Relaxed structures: Ca2GeO4

In Ca2GeO4, a fraction x of the Ge atoms was replaced by Pb. Every composition used one cell of 14 atoms with 2 of these sites, and the atoms and the lattice relaxed.

Ca4PbGeO8 (Cmmm), unstable to distortion according to a learned potential, relaxed in PBEsol (Quantum ESPRESSO) (doubtful: it relaxed to a cell whose proportions differ from the given one's by over 8%):
{"group": "Cmmm", "cell": {"a": 5.625, "b": 11.783, "c": 5.577}, "sites": [["Ca", "4i", 0, 0.3592, 0], ["Ca", "4j", 0, 0.1505, 0.5], ["Ge", "2c", 0, 0.5, 0.5], ["O", "4i", 0, 0.1767, 0], ["O", "4j", 0, 0.3368, 0.5], ["O", "8o", 0.2337, 0.5, 0.2633], ["Pb", "2a", 0, 0, 0]]}

Ca4PbGeO8 (Cmmm), unstable to distortion according to a learned potential, relaxed in r2SCAN (VASP):
{"group": "Cmmm", "cell": {"a": 5.618, "b": 11.903, "c": 5.577}, "sites": [["Ca", "4i", 0, 0.3589, 0], ["Ca", "4j", 0, 0.1503, 0.5], ["Ge", "2c", 0, 0.5, 0.5], ["O", "4i", 0, 0.1756, 0], ["O", "4j", 0, 0.3381, 0.5], ["O", "8o", 0.2336, 0.5, 0.2641], ["Pb", "2a", 0, 0, 0]]}

Ca2PbO4 (Fmmm), relaxed in HSE06 (VASP):
{"group": "Fmmm", "cell": {"a": 5.934, "b": 5.935, "c": 11.96}, "sites": [["Ca", "8i", 0, 0, 0.355], ["O", "8e", 0.25, 0.25, 0], ["O", "8i", 0, 0, 0.1757], ["Pb", "4a", 0, 0, 0]]}

Ca2PbO4 (started in Fmmm), relaxed in PBEsol (Quantum ESPRESSO) (doubtful: it relaxed to a cell whose proportions differ from the given one's by over 8%):
{"group": "I4/mmm", "cell": {"a": 4.203, "c": 11.885}, "sites": [["Ca", "4e", 0, 0, 0.3556], ["O", "4c", 0, 0.5, 0], ["O", "4e", 0, 0, 0.1776], ["Pb", "2a", 0, 0, 0]]}

Ca2PbO4 (started in Fmmm), relaxed in r2SCAN (VASP):
{"group": "I4/mmm", "cell": {"a": 4.206, "c": 12.009}, "sites": [["Ca", "4e", 0, 0, 0.3555], ["O", "4c", 0, 0.5, 0], ["O", "4e", 0, 0, 0.1763], ["Pb", "2a", 0, 0, 0]]}
